Relaxed structures: Rh

Films of Rh with (0001) faces were cut to different thicknesses. Each has the bulk's composition, and bare surfaces. The in-plane lattice was held at the bulk's, and all atoms relaxed.

The (0001) surface of Rh (P63/mmc), 4.4 Å film, relaxed in PBE (GPAW):
2
Lattice="2.7301 0 0 -1.365 2.3643 0 0 0 15.1923" pbc="T T F"
Rh 1.365 0.788 6.533
Rh 0 1.576 8.659

The (0001) surface of Rh (P63/mmc), 8.8 Å film, relaxed in PBE (GPAW):
4
Lattice="2.7301 0 0 -1.365 2.3643 0 0 0 19.5768" pbc="T T F"
Rh 1.365 0.788 6.529
Rh 0 1.576 8.699
Rh 1.365 0.788 10.878
Rh 0 1.576 13.047

The (0001) surface of Rh (P63/mmc), 13.2 Å film, relaxed in PBE (GPAW):
6
Lattice="2.7301 0 0 -1.365 2.3643 0 0 0 23.9613" pbc="T T F"
Rh 1.365 0.788 6.528
Rh 0 1.576 8.692
Rh 1.365 0.788 10.881
Rh 0 1.576 13.08
Rh 1.365 0.788 15.269
Rh 0 1.576 17.434

The (0001) surface of Rh (P63/mmc), 17.5 Å film, relaxed in PBE (GPAW):
8
Lattice="2.7301 0 0 -1.365 2.3643 0 0 0 28.3458" pbc="T T F"
Rh 1.365 0.788 6.514
Rh 0 1.576 8.68
Rh 1.365 0.788 10.879
Rh 0 1.576 13.078
Rh 1.365 0.788 15.268
Rh 0 1.576 17.467
Rh 1.365 0.788 19.665
Rh 0 1.576 21.831
